Relaxed structures: AuCu

The crystal structure of AuCu was changed from P-6m2 to P4/mmm or CsCl type. The composition was held, and the atoms and the lattice relaxed within each structure's symmetry.

AuCu (Pm-3m), relaxed in PBE:
{"group": "Pm-3m", "cell": {"a": 3.105}, "sites": [["Au", "1b", 0.5, 0.5, 0.5], ["Cu", "1a", 0, 0, 0]]}
